Relaxed structures: Zr2TiSnS8

The Zr and Sn atoms of Zr2TiSnS8 were arranged in different patterns on the sites that they share. All patterns used one cell of 24 atoms with 6 of these sites, and the atoms and the lattice relaxed.

Zr2TiSnS8 (C2/m), C2/m order with 67% unlike pairs, relaxed in PBE (VASP):
{"group": "C2/m", "cell": {"a": 12.397, "b": 7.396, "c": 7.278, "beta": 123.21}, "sites": [["S", "4i", 0.238, 0.5, 0.7334], ["S", "4i", 0.2486, 0, 0.7462], ["S", "8j", 0.0016, 0.2627, 0.2647], ["Sn", "2b", 0, 0.5, 0], ["Ti", "2d", 0, 0.5, 0.5], ["Zr", "4f", 0.25, 0.25, 0.5]]}

Zr2TiSnS8 (C2/m), C2/m order with 33% unlike pairs, relaxed in PBE (VASP):
{"group": "C2/m", "cell": {"a": 12.867, "b": 7.402, "c": 12.497, "beta": 110.79}, "sites": [["S", "4i", 0.1243, 0, 0.8776], ["S", "4i", 0.125, 0.5, 0.3743], ["S", "4i", 0.1293, 0.5, 0.8726], ["S", "4i", 0.1354, 0, 0.3687], ["S", "8j", 0.1284, 0.2635, 0.6312], ["S", "8j", 0.1334, 0.2355, 0.1291], ["Sn", "4f", 0.25, 0.25, 0.5], ["Ti", "4i", 0.2411, 0.5, 0.753], ["Zr", "2a", 0, 0, 0], ["Zr", "2d", 0, 0.5, 0.5], ["Zr", "4e", 0.25, 0.25, 0]]}
